Relaxed structures: Ti3Al

Films of Ti3Al with (10-10) faces were cut to different thicknesses. Each has the bulk's composition, and bare surfaces. The in-plane lattice was held at the bulk's, and all atoms relaxed.

The (10-10) surface of Ti3Al (P63/mmc), 4.9 Å film, relaxed in r2SCAN:
8
Lattice="5.7461 0 0 0 4.6305 0 0 0 16.2501" pbc="T T F"
Ti 1.283 1.158 6.545
Ti 4.463 1.158 6.545
Al 2.873 3.473 7.181
Ti 0 3.473 7.569
Ti 2.873 1.158 8.681
Al 0 1.158 9.069
Ti 1.59 3.473 9.705
Ti 4.156 3.473 9.705

The (10-10) surface of Ti3Al (P63/mmc), 4.9 Å film, relaxed in PBEsol:
8
Lattice="5.6871 0 0 0 4.6082 0 0 0 16.2501" pbc="T T F"
Ti 1.281 1.152 6.561
Ti 4.406 1.152 6.561
Al 2.844 3.456 7.186
Ti 0 3.456 7.582
Ti 2.844 1.152 8.668
Al 0 1.152 9.064
Ti 1.562 3.456 9.689
Ti 4.125 3.456 9.689

The (10-10) surface of Ti3Al (P63/mmc), 9.9 Å film, relaxed in r2SCAN:
16
Lattice="5.7461 0 0 0 4.6305 0 0 0 21.1756" pbc="T T F"
Ti 1.341 1.158 6.518
Ti 4.405 1.158 6.518
Al 2.873 3.473 7.167
Ti 0 3.473 7.399
Ti 2.873 1.158 8.777
Al 0 1.158 8.95
Ti 1.439 3.473 9.737
Ti 4.307 3.473 9.737
Ti 1.439 1.158 11.439
Ti 4.307 1.158 11.439
Al 0 3.473 12.225
Ti 2.873 3.473 12.398
Ti 0 1.158 13.777
Al 2.873 1.158 14.008
Ti 1.341 3.473 14.658
Ti 4.405 3.473 14.658

The (10-10) surface of Ti3Al (P63/mmc), 9.9 Å film, relaxed in PBEsol:
16
Lattice="5.6871 0 0 0 4.6082 0 0 0 21.1756" pbc="T T F"
Ti 1.34 1.152 6.58
Ti 4.347 1.152 6.58
Al 2.844 3.456 7.194
Ti 0 3.456 7.431
Ti 2.844 1.152 8.803
Al 0 1.152 8.979
Ti 1.429 3.456 9.747
Ti 4.258 3.456 9.747
Ti 1.429 1.152 11.428
Ti 4.258 1.152 11.428
Al 0 3.456 12.197
Ti 2.844 3.456 12.372
Ti 0 1.152 13.744
Al 2.844 1.152 13.982
Ti 1.34 3.456 14.596
Ti 4.347 3.456 14.596

The (10-10) surface of Ti3Al (P63/mmc), 14.8 Å film, relaxed in r2SCAN:
24
Lattice="5.7461 0 0 0 4.6305 0 0 0 26.1011" pbc="T T F"
Ti 1.358 1.158 6.518
Ti 4.388 1.158 6.518
Al 2.873 3.473 7.164
Ti 0 3.473 7.348
Ti 2.873 1.158 8.793
Al 0 1.158 8.923
Ti 1.409 3.473 9.714
Ti 4.337 3.473 9.714
Ti 1.424 1.158 11.411
Ti 4.322 1.158 11.411
Al 0 3.473 12.212
Ti 2.873 3.473 12.261
Ti 0 1.158 13.84
Al 2.873 1.158 13.889
Ti 1.449 3.473 14.691
Ti 4.297 3.473 14.691
Ti 1.464 1.158 16.387
Ti 4.283 1.158 16.387
Al 2.873 3.473 17.178
Ti 0 3.473 17.309
Ti 2.873 1.158 18.753
Al 0 1.158 18.937
Ti 1.515 3.473 19.583
Ti 4.231 3.473 19.583

The (10-10) surface of Ti3Al (P63/mmc), 14.8 Å film, relaxed in PBEsol:
24
Lattice="5.6871 0 0 0 4.6082 0 0 0 26.1011" pbc="T T F"
Ti 1.354 1.152 6.603
Ti 4.333 1.152 6.603
Al 2.844 3.456 7.208
Ti 0 3.456 7.401
Ti 2.844 1.152 8.838
Al 0 1.152 8.975
Ti 1.397 3.456 9.752
Ti 4.29 3.456 9.752
Ti 1.419 1.152 11.426
Ti 4.268 1.152 11.426
Al 0 3.456 12.219
Ti 2.844 3.456 12.262
Ti 0 1.152 13.839
Al 2.844 1.152 13.882
Ti 1.425 3.456 14.675
Ti 4.262 3.456 14.675
Ti 1.446 1.152 16.349
Ti 4.241 1.152 16.349
Al 2.844 3.456 17.126
Ti 0 3.456 17.264
Ti 2.844 1.152 18.7
Al 0 1.152 18.894
Ti 1.49 3.456 19.498
Ti 4.198 3.456 19.498

The (10-10) surface of Ti3Al (P63/mmc), 19.7 Å film, relaxed in r2SCAN:
32
Lattice="5.7461 0 0 0 4.6305 0 0 0 31.0266" pbc="T T F"
Ti 1.358 1.158 6.492
Ti 4.388 1.158 6.492
Al 2.873 3.473 7.139
Ti 0 3.473 7.325
Ti 2.873 1.158 8.766
Al 0 1.158 8.898
Ti 1.411 3.473 9.688
Ti 4.335 3.473 9.688
Ti 1.424 1.158 11.387
Ti 4.322 1.158 11.387
Al 0 3.473 12.189
Ti 2.873 3.473 12.232
Ti 0 1.158 13.815
Al 2.873 1.158 13.86
Ti 1.463 3.473 14.667
Ti 4.283 3.473 14.667
Ti 1.463 1.158 16.359
Ti 4.283 1.158 16.359
Ti 0 3.473 17.212
Al 2.873 3.473 17.166
Al 0 1.158 18.838
Ti 2.873 1.158 18.794
Ti 1.424 3.473 19.64
Ti 4.322 3.473 19.64
Ti 1.411 1.158 21.339
Ti 4.335 1.158 21.339
Al 0 3.473 22.129
Ti 2.873 3.473 22.26
Ti 0 1.158 23.702
Al 2.873 1.158 23.888
Ti 1.358 3.473 24.535
Ti 4.388 3.473 24.535

The (10-10) surface of Ti3Al (P63/mmc), 19.7 Å film, relaxed in PBEsol:
32
Lattice="5.6871 0 0 0 4.6082 0 0 0 31.0266" pbc="T T F"
Ti 1.352 1.152 6.609
Ti 4.335 1.152 6.609
Al 2.844 3.456 7.212
Ti 0 3.456 7.396
Ti 2.844 1.152 8.842
Al 0 1.152 8.978
Ti 1.399 3.456 9.753
Ti 4.288 3.456 9.753
Ti 1.419 1.152 11.429
Ti 4.268 1.152 11.429
Al 0 3.456 12.224
Ti 2.844 3.456 12.258
Ti 0 1.152 13.841
Al 2.844 1.152 13.881
Ti 1.442 3.456 14.68
Ti 4.245 3.456 14.68
Ti 1.442 1.152 16.347
Ti 4.245 1.152 16.347
Al 2.844 3.456 17.145
Ti 0 3.456 17.186
Al 0 1.152 18.803
Ti 2.844 1.152 18.769
Ti 1.419 3.456 19.597
Ti 4.268 3.456 19.597
Ti 1.399 1.152 21.274
Ti 4.288 1.152 21.274
Al 0 3.456 22.048
Ti 2.844 3.456 22.185
Ti 0 1.152 23.631
Al 2.844 1.152 23.814
Ti 1.352 3.456 24.417
Ti 4.335 3.456 24.417
